Relaxed structures: CsLiHgSe2

In CsLiHgSe2, every Se atom was replaced by S or Te. Each began in the structure of CsLiHgSe2, and the atoms and the lattice relaxed within its symmetry.

CsLiHgSe2 (I-4m2), relaxed in LDA (Quantum ESPRESSO):
{"group": "I-4m2", "cell": {"a": 4.28, "c": 14.18}, "sites": [["Cs", "2a", 0, 0, 0], ["Hg", "2d", 0, 0.5, 0.75], ["Li", "2c", 0, 0.5, 0.25], ["Se", "4e", 0, 0, 0.3596]]}

CsLiHgSe2 (I-4m2), relaxed in rSCAN (GPAW):
{"group": "I-4m2", "cell": {"a": 4.421, "c": 14.803}, "sites": [["Cs", "2a", 0, 0, 0], ["Hg", "2d", 0, 0.5, 0.75], ["Li", "2c", 0, 0.5, 0.25], ["Se", "4e", 0, 0, 0.355]]}

CsLiHgS2 (I-4m2), relaxed in PBEsol (VASP):
{"group": "I-4m2", "cell": {"a": 4.214, "c": 14.038}, "sites": [["Cs", "2a", 0, 0, 0], ["Hg", "2d", 0, 0.5, 0.75], ["Li", "2c", 0, 0.5, 0.25], ["S", "4e", 0, 0, 0.354]]}

CsLiHgS2 (I-4m2), relaxed in r2SCAN (VASP):
{"group": "I-4m2", "cell": {"a": 4.27, "c": 14.286}, "sites": [["Cs", "2a", 0, 0, 0], ["Hg", "2d", 0, 0.5, 0.75], ["Li", "2c", 0, 0.5, 0.25], ["S", "4e", 0, 0, 0.3514]]}

CsLiHgS2 (I-4m2), relaxed in LDA (Quantum ESPRESSO):
{"group": "I-4m2", "cell": {"a": 4.142, "c": 13.752}, "sites": [["Cs", "2a", 0, 0, 0], ["Hg", "2d", 0, 0.5, 0.75], ["Li", "2c", 0, 0.5, 0.25], ["S", "4e", 0, 0, 0.3556]]}

CsLiHgS2 (I-4m2), relaxed in rSCAN (GPAW):
{"group": "I-4m2", "cell": {"a": 4.276, "c": 14.282}, "sites": [["Cs", "2a", 0, 0, 0], ["Hg", "2d", 0, 0.5, 0.75], ["Li", "2c", 0, 0.5, 0.25], ["S", "4e", 0, 0, 0.3516]]}

CsLiHgTe2 (I-4m2), relaxed in HSE06 (VASP):
{"group": "I-4m2", "cell": {"a": 4.657, "c": 15.856}, "sites": [["Cs", "2a", 0, 0, 0], ["Hg", "2d", 0, 0.5, 0.75], ["Li", "2c", 0, 0.5, 0.25], ["Te", "4e", 0, 0, 0.3561]]}

CsLiHgTe2 (I-4m2), relaxed in rSCAN (GPAW):
{"group": "I-4m2", "cell": {"a": 4.671, "c": 15.796}, "sites": [["Cs", "2a", 0, 0, 0], ["Hg", "2d", 0, 0.5, 0.75], ["Li", "2c", 0, 0.5, 0.25], ["Te", "4e", 0, 0, 0.3574]]}

CsLiHgS2 (I-4m2), held on the lattice of CsLiHgSe2, relaxed in HSE06 (VASP):
{"group": "I-4m2", "cell": {"a": 4.413, "c": 14.904}, "sites": [["Cs", "2a", 0, 0, 0], ["Hg", "2d", 0, 0.5, 0.75], ["Li", "2c", 0, 0.5, 0.25], ["S", "4e", 0, 0, 0.3436]]}

CsLiHgS2 (I-4m2), held on the lattice of CsLiHgSe2, relaxed in PBEsol (VASP):
{"group": "I-4m2", "cell": {"a": 4.36, "c": 14.511}, "sites": [["Cs", "2a", 0, 0, 0], ["Hg", "2d", 0, 0.5, 0.75], ["Li", "2c", 0, 0.5, 0.25], ["S", "4e", 0, 0, 0.3477]]}

CsLiHgS2 (I-4m2), held on the lattice of CsLiHgSe2, relaxed in r2SCAN (VASP):
{"group": "I-4m2", "cell": {"a": 4.415, "c": 14.81}, "sites": [["Cs", "2a", 0, 0, 0], ["Hg", "2d", 0, 0.5, 0.75], ["Li", "2c", 0, 0.5, 0.25], ["S", "4e", 0, 0, 0.3453]]}

CsLiHgS2 (I-4m2), held on the lattice of CsLiHgSe2, relaxed in LDA (Quantum ESPRESSO):
{"group": "I-4m2", "cell": {"a": 4.28, "c": 14.18}, "sites": [["Cs", "2a", 0, 0, 0], ["Hg", "2d", 0, 0.5, 0.75], ["Li", "2c", 0, 0.5, 0.25], ["S", "4e", 0, 0, 0.3498]]}

CsLiHgS2 (I-4m2), held on the lattice of CsLiHgSe2, relaxed in rSCAN (GPAW):
{"group": "I-4m2", "cell": {"a": 4.422, "c": 14.801}, "sites": [["Cs", "2a", 0, 0, 0], ["Hg", "2d", 0, 0.5, 0.75], ["Li", "2c", 0, 0.5, 0.25], ["S", "4e", 0, 0, 0.3454]]}
